Relaxed structures: YNiO3

In YNiO3, one Y atom in 8 was replaced by Cr or Pd. All runs used one cell of 40 atoms, in which the atoms and the lattice relaxed.

YNiO3 (Pnma), spin-polarized, relaxed in r2SCAN:
{"group": "Pnma", "cell": {"a": 5.49, "b": 7.396, "c": 5.17}, "sites": [["Ni", "4a", 0, 0, 0], ["O", "4c", 0.0272, 0.75, 0.9023], ["O", "8d", 0.1978, 0.5494, 0.3039], ["Y", "4c", 0.0724, 0.25, 0.5187]]}

Cr substituting for Y in YNiO3 (Pnma), 1 in 8, spin-polarized, relaxed in r2SCAN (doubtful: the result may have an error that comes from the set-up or the analysis):
40
Lattice="-5.4489 0.0206 -5.1196 5.4888 -0.0213 -5.1632 0.0073 -7.3696 5.141" pbc="T T T"
Y -0.323 -1.854 -7.627
O 1.135 -3.363 -6.729
O 1.15 -0.514 -6.632
O -1.575 -0.41 -6.155
O -1.612 -3.378 -6.109
O 3.852 -0.307 -6.091
O -0.093 -5.539 -5.704
Y -3.101 -1.845 -5.237
Y 2.376 -1.837 -5.233
Ni 0.04 -0.002 -5.206
Ni 0.104 -7.321 -5.108
Ni 0.042 -3.722 -5.131
O 0.18 -1.863 -4.608
O 1.565 -4.2 -4.08
O -0.783 -6.827 -3.505
O -1.001 -4.087 -3.458
O -2.578 -1.851 -3.058
O 2.939 -1.853 -3.084
Ni 2.671 -7.365 -2.585
Ni -2.615 -7.335 -2.575
Cr 0.434 -5.096 -2.556
Ni 2.753 -3.731 -2.591
Ni -2.703 -3.689 -2.55
Y -0.422 -1.766 -2.464
O 2.33 -5.556 -2.083
O -2.851 -5.512 -2.065
O 1.029 -3.386 -1.662
O 1.066 -0.363 -1.564
O -1.687 -3.306 -0.986
O -0.151 -5.543 -0.74
Ni -0.017 -3.701 -0.035
Y -2.329 -5.556 0.092
Y 3.191 -5.554 0.086
O 0.138 -1.812 0.484
O -3.711 -7.13 0.877
O 1.684 -6.993 0.969
O 1.69 -4.061 0.968
O -1.052 -6.982 1.509
O -1.1 -4.109 1.547
Y 0.439 -5.547 2.435

Cr substituting for Y in YNiO3 (Pnma), 1 in 8, spin-polarized, relaxed in PBEsol (doubtful: the result may have an error that comes from the set-up or the analysis):
40
Lattice="-5.451 0.0364 -5.069 5.5018 -0.0264 -5.1236 0.0163 -7.3004 5.1036" pbc="T T T"
Y -0.329 -1.844 -7.544
O 1.145 -3.332 -6.652
O 1.176 -0.513 -6.6
O -1.586 -0.391 -6.098
O 3.841 -0.293 -6.051
O -1.603 -3.333 -6.04
O -0.087 -5.454 -5.665
Y -3.121 -1.822 -5.206
Y 2.377 -1.815 -5.194
Ni 0.053 -3.677 -5.087
Ni 0.136 -7.222 -5.044
O 0.201 -1.85 -4.559
O 1.55 -4.191 -4.035
O -0.73 -6.7 -3.425
O -0.966 -4.031 -3.427
O 2.956 -1.831 -3.063
O -2.568 -1.824 -3.044
Ni 2.696 -7.297 -2.555
Ni 2.755 -3.703 -2.57
Ni -2.593 -7.246 -2.54
Cr 0.423 -5.062 -2.545
Ni -2.694 -3.642 -2.526
Y -0.434 -1.741 -2.43
O 2.306 -5.514 -2.064
O -2.835 -5.447 -2.027
O 1.031 -3.347 -1.649
O 1.079 -0.354 -1.563
O -1.677 -3.267 -0.955
O -0.141 -5.475 -0.756
Ni 0.065 -7.294 -0.065
Ni -0.014 -3.664 -0.035
Y -2.303 -5.502 0.115
Y 3.223 -5.498 0.091
O 0.136 -1.809 0.492
O -3.675 -7.069 0.895
O 1.689 -4.028 0.941
O 1.725 -6.927 0.966
O -1.054 -6.914 1.534
O -1.088 -4.07 1.545
Y 0.473 -5.496 2.406

Pd substituting for Y in YNiO3 (Pnma), 1 in 8, spin-polarized, relaxed in PBEsol (doubtful):
40
Lattice="-5.4508 -0.0186 -5.114 5.4779 0.0303 -5.1433 -0.0462 -7.3186 5.1369" pbc="T T T"
Y -0.435 -1.895 -7.558
O 1.069 -3.31 -6.681
O 1.078 -0.411 -6.678
O -1.666 -3.352 -6.061
O -1.666 -0.36 -6.096
O 3.833 -0.29 -6.096
O -0.188 -5.484 -5.682
Y -3.131 -1.828 -5.192
Y 2.327 -1.812 -5.236
Ni 0.029 -3.696 -5.075
O 0.123 -1.835 -4.611
O 1.726 -3.845 -4.238
O -1.116 -6.92 -3.478
O -0.894 -4.171 -3.485
O -2.535 -1.857 -3.059
O 2.864 -1.792 -3.058
Ni 2.702 -7.276 -2.567
Pd 0.387 -5.887 -2.583
Ni -2.661 -3.689 -2.567
Ni 2.617 -3.638 -2.561
Ni -2.76 -7.304 -2.53
Y -0.371 -1.813 -2.447
O 2.305 -5.419 -2.064
O -2.903 -5.488 -2.04
O 1.084 -0.303 -1.56
O 1.127 -3.133 -1.476
O -1.634 -3.274 -1.013
O -0.188 -5.472 -0.646
Ni -0.063 -7.307 0.007
Ni 5.407 -7.258 -0.008
Ni -0.005 -3.654 -0.042
Y 3.119 -5.451 0.11
Y -2.371 -5.442 0.108
O 0.128 -1.792 0.545
O -3.959 -6.864 1.031
O 1.612 -6.932 0.993
O 1.653 -4.011 1.003
O -1.138 -6.887 1.55
O -1.125 -4.027 1.552
Y 0.399 -5.456 2.449
